Orthorhombic WPd4Ag from first principles

This crystal was modelled from MoPd4Ag (Pmmm) by replacing Mo by W.

r2SCAN: meta-GGA DFT (VASP), gave the structure
MACE-MPA-0: machine-learned potential, relaxed for itself
BEEF-vdW: plane-wave DFT (VASP), relaxed for itself

Computing times, on virtual CPUs of a shared Intel Xeon server
Method | k-points | One run
r2SCAN (VASP) | 14×10×5 | not given
r2SCAN (GPAW) | 14×10×5 | 4.2 min on 8 CPUs
BEEF-vdW (VASP) | 14×10×5 | not given
MACE-MPA-0 | n/a | under 1 s on 1 CPU
One run is the wall time to compute the 6-atom cell from scratch, at fixed geometry with those k-points, plus any analysis of its bands, orbitals and charges, which differs between methods.

BEEF-vdW is a GGA with nonlocal correlation for dispersion forces, fitted with surface chemistry in mind. The density of states is a broadened average over interpolated bands, and can be 20% or more from the value at the Fermi level itself.

The crystal is orthorhombic (Pmmm). Its primitive cell in extended XYZ format, in Å:
6
Lattice="0 -2.7721 0 0 0 3.9964 -8.2947 0 0" pbc="T T T"
W 0 0 0
Pd -2.667 0 0
Pd -5.628 0 0
Pd -1.33 -1.386 1.998
Pd -6.965 -1.386 1.998
Ag -4.147 -1.386 1.998

At 0 K, MACE-MPA-0 finds no imaginary vibration in a supercell of 48 atoms.

Formation energy (eV/atom): r2SCAN gives −0.060, MACE-MPA-0 gives −0.059, BEEF-vdW gives −0.044
Volume per atom (Å³): r2SCAN gives 15.32, MACE-MPA-0 gives 15.70, BEEF-vdW gives 15.98
Bulk modulus (GPa): MACE-MPA-0 gives 163
Density of states at E_F (states/eV per atom): r2SCAN gives 0.49, BEEF-vdW gives 0.55

It has no band gap in r2SCAN, and the states at the Fermi level are mainly Pd d and W d.